Relaxed structures: W2S3Se

Sheets with different numbers of (001) layers were taken from layered W2S3Se, stacked as in the bulk. Indices refer to the conventional cell of the ordered crystal (P21/m). On the hexagonal axes of the simpler crystal in which S and Se aren't told apart, (001) is of the type {0001}. Each sheet stands free in vacuum, and its atoms and in-plane lattice relaxed.

A sheet of W2S3Se (P21/m), 1 layer, relaxed in r2SCAN+D3(BJ) (VASP):
6
Lattice="3.204 0 0 0 5.544 0 0 0 16.3094" pbc="T T F"
Se 0.801 3.286 6.516
S 2.403 0.513 6.686
W 2.403 2.347 8.231
W 0.801 5.147 8.233
S 2.403 0.511 9.794
S 0.801 3.286 9.763

A sheet of W2S3Se (P21/m), 2 layers, relaxed in r2SCAN+D3(BJ) (VASP):
12
Lattice="3.2025 0 0 0 5.5413 0 0 0 22.6318" pbc="T T F"
Se 0.801 3.284 6.508
S 2.402 0.512 6.678
W 2.402 2.345 8.223
W 0.801 5.144 8.225
S 2.402 0.511 9.785
S 0.801 3.284 9.755
S 0.801 5.131 12.847
S 2.402 2.358 12.877
W 2.402 0.497 14.407
W 0.801 3.296 14.408
S 0.801 5.13 15.954
Se 2.402 2.357 16.124
